Relaxed structures: CoPd3GeSi3

Biaxial strain was applied to CoPd3GeSi3 in the (001) plane. Positive strain is tensile. Indices refer to the conventional cell of the ordered crystal (Pm). The atoms and the rest of the lattice relaxed, so that the only stress is the imposed one.

CoPd3GeSi3 (Pm), relaxed in LDA (VASP):
{"group": "Pm", "cell": {"a": 5.456, "b": 3.366, "c": 6.024, "beta": 90.09}, "sites": [["Co", "1b", 0.9919, 0.5, 0.1997], ["Ge", "1b", 0.3119, 0.5, 0.9347], ["Pd", "1a", 0.5032, 0, 0.6841], ["Pd", "1a", 0.9964, 0, 0.807], ["Pd", "1b", 0.4934, 0.5, 0.3107], ["Si", "1a", 0.1637, 0, 0.4089], ["Si", "1a", 0.7106, 0, 0.0959], ["Si", "1b", 0.8288, 0.5, 0.559]]}

CoPd3GeSi3 (Pm), relaxed in PBE (CP2K):
{"group": "Pm", "cell": {"a": 5.571, "b": 3.414, "c": 6.175, "beta": 90.03}, "sites": [["Co", "1b", 0.9932, 0.5, 0.7988], ["Ge", "1b", 0.3114, 0.5, 0.0648], ["Pd", "1a", 0.5015, 0, 0.3166], ["Pd", "1a", 0.9938, 0, 0.1941], ["Pd", "1b", 0.4956, 0.5, 0.6908], ["Si", "1a", 0.1641, 0, 0.5887], ["Si", "1a", 0.7123, 0, 0.9041], ["Si", "1b", 0.8282, 0.5, 0.4421]]}

CoPd3GeSi3 (Pm), -1% biaxial strain in the (001) plane, relaxed in PBEsol (Quantum ESPRESSO):
{"group": "Pm", "cell": {"a": 5.444, "b": 3.33, "c": 6.145, "beta": 90.08}, "sites": [["Co", "1b", 0.992, 0.5, 0.2002], ["Ge", "1b", 0.3146, 0.5, 0.9385], ["Pd", "1a", 0.5029, 0, 0.6839], ["Pd", "1a", 0.9964, 0, 0.8065], ["Pd", "1b", 0.4932, 0.5, 0.3107], ["Si", "1a", 0.1629, 0, 0.4119], ["Si", "1a", 0.7091, 0, 0.092], ["Si", "1b", 0.8289, 0.5, 0.5563]]}

CoPd3GeSi3 (Pm), -1% biaxial strain in the (001) plane, relaxed in LDA (VASP):
{"group": "Pm", "cell": {"a": 5.402, "b": 3.332, "c": 6.093, "beta": 90.04}, "sites": [["Co", "1b", 0.9919, 0.5, 0.2004], ["Ge", "1b", 0.3137, 0.5, 0.9371], ["Pd", "1a", 0.5027, 0, 0.6832], ["Pd", "1a", 0.9963, 0, 0.8064], ["Pd", "1b", 0.4931, 0.5, 0.3105], ["Si", "1a", 0.1634, 0, 0.4105], ["Si", "1a", 0.7107, 0, 0.0941], ["Si", "1b", 0.8282, 0.5, 0.5579]]}

CoPd3GeSi3 (Pm), -1% biaxial strain in the (001) plane, relaxed in PBE (CP2K):
{"group": "Pm", "cell": {"a": 5.515, "b": 3.38, "c": 6.241, "beta": 90.09}, "sites": [["Co", "1b", 0.9932, 0.5, 0.7983], ["Ge", "1b", 0.3133, 0.5, 0.0626], ["Pd", "1a", 0.5011, 0, 0.3175], ["Pd", "1a", 0.9937, 0, 0.1947], ["Pd", "1b", 0.4949, 0.5, 0.6907], ["Si", "1a", 0.1638, 0, 0.5873], ["Si", "1a", 0.7124, 0, 0.9057], ["Si", "1b", 0.8277, 0.5, 0.4433]]}

CoPd3GeSi3 (Pm), +1% biaxial strain in the (001) plane, relaxed in PBEsol (Quantum ESPRESSO):
{"group": "Pm", "cell": {"a": 5.554, "b": 3.398, "c": 6.013, "beta": 90.18}, "sites": [["Co", "1b", 0.9919, 0.5, 0.1988], ["Ge", "1b", 0.3111, 0.5, 0.9337], ["Pd", "1a", 0.5038, 0, 0.6857], ["Pd", "1a", 0.9964, 0, 0.8077], ["Pd", "1b", 0.4942, 0.5, 0.311], ["Si", "1a", 0.1633, 0, 0.4088], ["Si", "1a", 0.7092, 0, 0.0957], ["Si", "1b", 0.8301, 0.5, 0.5585]]}

CoPd3GeSi3 (Pm), +1% biaxial strain in the (001) plane, relaxed in LDA (VASP):
{"group": "Pm", "cell": {"a": 5.511, "b": 3.399, "c": 5.96, "beta": 90.15}, "sites": [["Co", "1b", 0.992, 0.5, 0.199], ["Ge", "1b", 0.3101, 0.5, 0.9323], ["Pd", "1a", 0.5037, 0, 0.6849], ["Pd", "1a", 0.9964, 0, 0.8077], ["Pd", "1b", 0.494, 0.5, 0.3108], ["Si", "1a", 0.164, 0, 0.4073], ["Si", "1a", 0.7105, 0, 0.0977], ["Si", "1b", 0.8293, 0.5, 0.5602]]}

CoPd3GeSi3 (Pm), +1% biaxial strain in the (001) plane, relaxed in PBE (CP2K):
{"group": "Pm", "cell": {"a": 5.626, "b": 3.449, "c": 6.112, "beta": 90.03}, "sites": [["Co", "1b", 0.9934, 0.5, 0.2008], ["Ge", "1b", 0.3095, 0.5, 0.9328], ["Pd", "1a", 0.5016, 0, 0.6842], ["Pd", "1a", 0.9937, 0, 0.8065], ["Pd", "1b", 0.4964, 0.5, 0.3091], ["Si", "1a", 0.1644, 0, 0.4098], ["Si", "1a", 0.7124, 0, 0.0977], ["Si", "1b", 0.8286, 0.5, 0.5592]]}

CoPd3GeSi3 (Pm), +2% biaxial strain in the (001) plane, relaxed in PBEsol (Quantum ESPRESSO):
{"group": "Pm", "cell": {"a": 5.609, "b": 3.431, "c": 5.952, "beta": 90.23}, "sites": [["Co", "1b", 0.9922, 0.5, 0.1984], ["Ge", "1b", 0.3091, 0.5, 0.9313], ["Pd", "1a", 0.504, 0, 0.6866], ["Pd", "1a", 0.9961, 0, 0.8083], ["Pd", "1b", 0.495, 0.5, 0.3109], ["Si", "1a", 0.1635, 0, 0.4073], ["Si", "1a", 0.7094, 0, 0.0976], ["Si", "1b", 0.8306, 0.5, 0.5597]]}

CoPd3GeSi3 (Pm), +2% biaxial strain in the (001) plane, relaxed in LDA (VASP):
{"group": "Pm", "cell": {"a": 5.566, "b": 3.433, "c": 5.897, "beta": 90.2}, "sites": [["Co", "1b", 0.9923, 0.5, 0.1986], ["Ge", "1b", 0.3082, 0.5, 0.9298], ["Pd", "1a", 0.504, 0, 0.6858], ["Pd", "1a", 0.9962, 0, 0.8083], ["Pd", "1b", 0.4947, 0.5, 0.3108], ["Si", "1a", 0.1643, 0, 0.4057], ["Si", "1a", 0.7106, 0, 0.0995], ["Si", "1b", 0.8298, 0.5, 0.5615]]}

CoPd3GeSi3 (Pm), +2% biaxial strain in the (001) plane, relaxed in PBE (CP2K):
{"group": "Pm", "cell": {"a": 5.682, "b": 3.483, "c": 6.051, "beta": 90.09}, "sites": [["Co", "1b", 0.9936, 0.5, 0.2007], ["Ge", "1b", 0.3075, 0.5, 0.9302], ["Pd", "1a", 0.502, 0, 0.6849], ["Pd", "1a", 0.9933, 0, 0.807], ["Pd", "1b", 0.4971, 0.5, 0.3087], ["Si", "1a", 0.1648, 0, 0.4083], ["Si", "1a", 0.7127, 0, 0.0996], ["Si", "1b", 0.829, 0.5, 0.5604]]}

CoPd3GeSi3 (Pm), +2% biaxial strain in the (001) plane, other dimensions held, relaxed in PBEsol (Quantum ESPRESSO):
{"group": "Pm", "cell": {"a": 5.609, "b": 3.431, "c": 6.077, "beta": 90.13}, "sites": [["Co", "1b", 0.9935, 0.5, 0.2008], ["Ge", "1b", 0.3095, 0.5, 0.9333], ["Pd", "1a", 0.5014, 0, 0.6849], ["Pd", "1a", 0.9942, 0, 0.8067], ["Pd", "1b", 0.4962, 0.5, 0.3092], ["Si", "1a", 0.1646, 0, 0.4092], ["Si", "1a", 0.7122, 0, 0.0972], ["Si", "1b", 0.8284, 0.5, 0.5587]]}

CoPd3GeSi3 (Pm), +2% biaxial strain in the (001) plane, other dimensions held, relaxed in LDA (VASP):
{"group": "Pm", "cell": {"a": 5.566, "b": 3.433, "c": 6.025, "beta": 90.1}, "sites": [["Co", "1b", 0.9936, 0.5, 0.201], ["Ge", "1b", 0.3085, 0.5, 0.9318], ["Pd", "1a", 0.5012, 0, 0.684], ["Pd", "1a", 0.9943, 0, 0.8067], ["Pd", "1b", 0.4959, 0.5, 0.3089], ["Si", "1a", 0.1654, 0, 0.4077], ["Si", "1a", 0.7138, 0, 0.0994], ["Si", "1b", 0.8274, 0.5, 0.5605]]}

CoPd3GeSi3 (Pm), +2% biaxial strain in the (001) plane, other dimensions held, relaxed in PBE (CP2K):
{"group": "Pm", "cell": {"a": 5.682, "b": 3.483, "c": 6.175, "beta": 90.03}, "sites": [["Co", "1b", 0.9947, 0.5, 0.7972], ["Ge", "1b", 0.308, 0.5, 0.0679], ["Pd", "1a", 0.4993, 0, 0.3169], ["Pd", "1a", 0.9912, 0, 0.1946], ["Pd", "1b", 0.4983, 0.5, 0.6929], ["Si", "1a", 0.1658, 0, 0.5899], ["Si", "1a", 0.716, 0, 0.9001], ["Si", "1b", 0.8268, 0.5, 0.4404]]}
